Crystal record: InSnP (F-43m)

This crystal was built from InSnBi (F-43m) by replacing Bi by P.

How was it computed?
We optimised the atoms and lattice with plane-wave r2SCAN in our DFT code, keeping the symmetry. We then ran RPA@r2SCAN (VASP) on the result. For comparison we relaxed it with the hybrid HSE06 (our DFT code) and PBEsol (GPAW).

Computing times, on virtual CPUs of a shared AMD EPYC server
Method | k-points | One run
r2SCAN (our DFT code) | 9×9×9 | 22 s on 1 CPU
r2SCAN (VASP) | 9×9×9 | not given
PBEsol (GPAW) | 9×9×9 | not given
MS2 (VASP) | 9×9×9 | not given
MS-B86bl (VASP) | 9×9×9 | not given
HSE06 (our DFT code) | 9×9×9 | 38 s on 4 CPUs
RPA@r2SCAN (VASP) | n/a | not given
One run is the wall time to compute the 3-atom cell from scratch, at fixed geometry with those k-points, plus any analysis of its bands, orbitals and charges, which differs between methods. The RPA's time for a cell covers about twenty starts of its program, on the primitive cell and several k-meshes, which count as one run.

A machine-learned potential finds that this structure, once disturbed, distorts and gains at least 344 meV per atom. The formation energy's elemental references include orthorhombic P. The RPA's numerical error is about 5 meV per atom in a crystal with a clear gap and 15 in one without, or at times three times that, so it doesn't resolve smaller differences.

What does the calculation predict?
Property | Method and value
Formation energy (eV/atom) | r2SCAN gives 0.429, HSE06 gives 0.476, PBEsol gives 0.356, RPA@r2SCAN gives 0.436
Volume per atom (Å³) | r2SCAN gives 27.30, HSE06 gives 27.35, PBEsol gives 26.30
Highest TO phonon at Γ (cm⁻¹) | r2SCAN gives 91, HSE06 gives 92, PBEsol gives 101

It has no band gap in r2SCAN. It has none in HSE06 either.

What is known of its stability?
At 0 K, r2SCAN finds it unstable, with imaginary vibration at the zone centre (down to 88i cm⁻¹). In r2SCAN it is unstable against its elements.

Where are the atoms?
The crystal is cubic (F-43m). Its primitive cell in extended XYZ format, in Å:
3
Lattice="0 3.4468 3.4468 3.4468 0 3.4468 3.4468 3.4468 0" pbc="T T T"
In 0 0 0
Sn 5.17 5.17 5.17
P 3.447 3.447 3.447